Computed properties of Pb3ZnS4 (Amm2)

This crystal was derived from Pb3SnS4 (Amm2; itself made from PbS by substitution) by replacing Sn by Zn.

We optimised the atoms and lattice with plane-wave r2SCAN in our DFT code, keeping the symmetry. We then ran G0W0@PBE (VASP) on the result. For comparison we relaxed it with PBEsol (our DFT code).

Computing times, on virtual CPUs of a shared AMD EPYC server
Method | k-points | One run
r2SCAN (our DFT code) | 3×6×6 | 63 s on 1 CPU
PBEsol (our DFT code) | 3×6×6 | 28 s on 1 CPU
TPSS (VASP) | 3×6×6 | not given
HSE06 (our DFT code) | 2×4×4 | 73 s on 1 CPU
r2SCAN0+SOC (our DFT code) | 2×4×4 | 4.2 min on 4 CPUs
G0W0@PBE (VASP) | 2×4×4 | not given
One run is the wall time to compute the 8-atom cell from scratch, at fixed geometry with those k-points, plus any analysis of its bands, orbitals and charges, which differs between methods.

A machine-learned potential finds that this structure, once disturbed, distorts and gains at least 67 meV per atom. The G0W0@PBE gap is rough, as its basis and k-mesh aren't fully converged. Spin-orbit coupling is left out of the properties listed below, though the crystal holds Pb. The formation energy's elemental references include the S8 molecule. A review of the runs doubts the band gap from r2SCAN0+SOC (our DFT code), as the k-points may have missed a band edge, or a crossing of bands.

Property | r2SCAN | G0W0@PBE | PBEsol
Band gap (eV) | 0.94 | 1.08 | 0.42
Formation energy (eV/atom) | −0.599 | n/a | −0.468
Volume per atom (Å³) | 24.67 | n/a | 23.25
Harmonic-mean electron mass (m_e) | 0.198 | n/a | 0.157

In r2SCAN the gap is indirect; the valence edge is mainly S p and Pb s. r2SCAN0 typically makes a semiconductor's gap 0.7 eV too wide. The hybrid r2SCAN0+SOC in our DFT code disagrees on the band gap, giving 1.80 eV.

At 0 K, r2SCAN finds it unstable, with imaginary vibration at the zone centre (down to 95i cm⁻¹).

data_Pb3ZnS4
_symmetry_space_group_name_H-M 'Amm2'
_symmetry_Int_Tables_number 38
_cell_length_a 8.279
_cell_length_b 3.952
_cell_length_c 12.065
_cell_angle_alpha 90
_cell_angle_beta 90
_cell_angle_gamma 90
loop_
_atom_site_label
_atom_site_fract_x
_atom_site_fract_y
_atom_site_fract_z
S1 0.2899 0 0.3607
S2 0.5 0 0.6415
S3 0 0 0.6622
Zn1 0.5 0 0.8332
Pb1 0.2552 0 0.1313
Pb2 0 0 0.8791